Relaxed structures: Sb4Se3Te3

Films of Sb4Se3Te3 with (010) faces were cut to different thicknesses. Each has the bulk's composition, and bare surfaces. Indices refer to the conventional cell of the ordered crystal (C2/m). On the hexagonal axes of the simpler crystal in which Se and Te aren't told apart, (010) is of the type {11-20}. The in-plane lattice was held at the bulk's, and all atoms relaxed.

The (010) surface of Sb4Se3Te3 (C2/m), 4.1 Å film, relaxed in PBEsol (VASP):
20
Lattice="7.1843 0.0053 0 -2.2543 19.4108 0 0 0 15.0743" pbc="T T F"
Te 3.592 0.003 6.262
Sb 0.662 1.772 6.576
Sb 4.268 17.644 6.576
Se -1.127 9.705 6.701
Te 3.98 6.277 6.829
Sb 1.669 7.943 6.764
Sb 3.261 11.473 6.764
Te 0.95 13.139 6.829
Se 5.742 3.382 6.87
Se -0.812 16.034 6.87
Te 2.077 3.433 8.245
Se 0.315 6.329 8.204
Se 4.615 13.087 8.204
Te 2.853 15.983 8.245
Sb 4.388 1.768 8.31
Sb 0.542 17.648 8.31
Se 0 0 8.373
Sb 5.395 7.939 8.499
Sb -0.465 11.477 8.499
Te 2.465 9.708 8.813
